Relaxed structures: HfNb3CN3

In HfNb3CN3, every Nb atom was replaced by V, Mo or Ta. Each began in the structure of HfNb3CN3, and the atoms and the lattice relaxed within its symmetry.

HfNb3CN3 (Amm2), relaxed in r2SCAN:
{"group": "Amm2", "cell": {"a": 3.157, "b": 6.308, "c": 8.98}, "sites": [["C", "2b", 0.5, 0, 0.0057], ["Hf", "2b", 0.5, 0, 0.2496], ["N", "2b", 0.5, 0, 0.4999], ["N", "4d", 0, 0.2478, 0.2469], ["Nb", "2b", 0.5, 0, 0.7621], ["Nb", "4d", 0, 0.2311, 0.9944]]}

HfV3CN3 (Amm2), relaxed in PBEsol:
{"group": "Amm2", "cell": {"a": 2.979, "b": 5.932, "c": 8.474}, "sites": [["C", "2b", 0.5, 0, 0.9969], ["Hf", "2b", 0.5, 0, 0.2538], ["N", "2b", 0.5, 0, 0.5082], ["N", "4d", 0, 0.2361, 0.7466], ["V", "2b", 0.5, 0, 0.7601], ["V", "4d", 0, 0.2309, 0.9939]]}

HfMo3CN3 (Amm2), unstable to distortion according to a learned potential, relaxed in PBEsol:
{"group": "Amm2", "cell": {"a": 3.02, "b": 6.054, "c": 9.063}, "sites": [["C", "2b", 0.5, 0, 0.0099], ["Hf", "2b", 0.5, 0, 0.2552], ["Mo", "2b", 0.5, 0, 0.7709], ["Mo", "4d", 0, 0.2497, 0.9796], ["N", "2b", 0.5, 0, 0.5279], ["N", "4d", 0, 0.2414, 0.7384]]}

HfTa3CN3 (Amm2), relaxed in r2SCAN:
{"group": "Amm2", "cell": {"a": 3.147, "b": 6.277, "c": 8.954}, "sites": [["C", "2b", 0.5, 0, 0.0057], ["Hf", "2b", 0.5, 0, 0.2491], ["N", "2b", 0.5, 0, 0.5042], ["N", "4d", 0, 0.2466, 0.7447], ["Ta", "2b", 0.5, 0, 0.7629], ["Ta", "4d", 0, 0.2319, 0.9944]]}

HfV3CN3 (Amm2), held on the lattice of HfNb3CN3, relaxed in r2SCAN:
{"group": "Amm2", "cell": {"a": 3.157, "b": 6.308, "c": 8.979}, "sites": [["C", "2b", 0.5, 0, 0.9993], ["Hf", "2b", 0.5, 0, 0.2594], ["N", "2b", 0.5, 0, 0.4957], ["N", "4d", 0, 0.2424, 0.7552], ["V", "2b", 0.5, 0, 0.7674], ["V", "4d", 0, 0.2135, 0.9839]]}

HfV3CN3 (Amm2), held on the lattice of HfNb3CN3, relaxed in PBEsol:
{"group": "Amm2", "cell": {"a": 3.127, "b": 6.267, "c": 8.905}, "sites": [["C", "2b", 0.5, 0, 0.9987], ["Hf", "2b", 0.5, 0, 0.2569], ["N", "2b", 0.5, 0, 0.4985], ["N", "4d", 0, 0.2399, 0.7535], ["V", "2b", 0.5, 0, 0.7664], ["V", "4d", 0, 0.2167, 0.9862]]}
